Hexagonal Ni6TiSiGe3 from first principles

Ni6TiSiGe3 was derived from Ni6ZrGe4 (P-6m2) by replacing Zr by Ti, then replacing 25% of the Ge by Si in an ordered pattern.

Method
We optimised the atoms and lattice with plane-wave r2SCAN in our DFT code, keeping the symmetry. For comparison we relaxed it with the hybrid HSE06 (our DFT code) and PBEsol (our DFT code).

Computing times, on virtual CPUs of a shared AMD EPYC server
Method | k-points | One run
r2SCAN (our DFT code) | 6×6×10 | 93 s on 1 CPU
r2SCAN (VASP) | 6×6×10 | not given
PBEsol (our DFT code) | 6×6×10 | 61 s on 1 CPU
LAK (VASP) | 6×6×10 | not given
r2SCAN-L (VASP) | 6×6×10 | not given
HSE06 (our DFT code) | 6×6×10 | 92 s on 8 CPUs
HSEsol (our DFT code) | 6×6×10 | 91 s on 8 CPUs
One run is the wall time to compute the 11-atom cell from scratch, at fixed geometry with those k-points, plus any analysis of its bands, orbitals and charges, which differs between methods.

The properties listed below are for a state with no moment on Ni. HSE06 tends to make a metal's bands too wide and its moments too large, so a GGA is often nearer to measurement. The density of states is a broadened average over interpolated bands, and can be 20% or more from the value at the Fermi level itself.

Structure
data_Ni6TiSiGe3
_symmetry_space_group_name_H-M 'P-6m2'
_symmetry_Int_Tables_number 187
_cell_length_a 6.698
_cell_length_b 6.698
_cell_length_c 3.527
_cell_angle_alpha 90
_cell_angle_beta 90
_cell_angle_gamma 120
loop_
_atom_site_label
_atom_site_fract_x
_atom_site_fract_y
_atom_site_fract_z
Ni1 0.1989 0.3978 0
Ni2 0.2557 0.1279 0.5
Si1 0 0 0
Ge1 0.0345 0.5172 0.5
Ti1 0.6667 0.3333 0

Properties
Formation energy (eV/atom): r2SCAN gives −0.417, HSE06 gives −0.466, PBEsol gives −0.499
Volume per atom (Å³): r2SCAN gives 12.46, HSE06 gives 12.36, PBEsol gives 12.34
Density of states within 0.4 eV of E_F (states/eV per atom): r2SCAN gives 0.56, HSE06 gives 0.38, PBEsol gives 0.59

It has no band gap in r2SCAN, and the states at the Fermi level are mainly Ni d and Ti d. It has none in HSE06 or HSEsol either.

Stability
At 0 K, the machine-learned potential MACE-MPA-0 finds no imaginary vibration in a supercell of 22 atoms. Its r2SCAN energy of mixing from Ni6TiGe4 and Ni6TiSi4 in the P-6m2 structure is −18 meV/atom.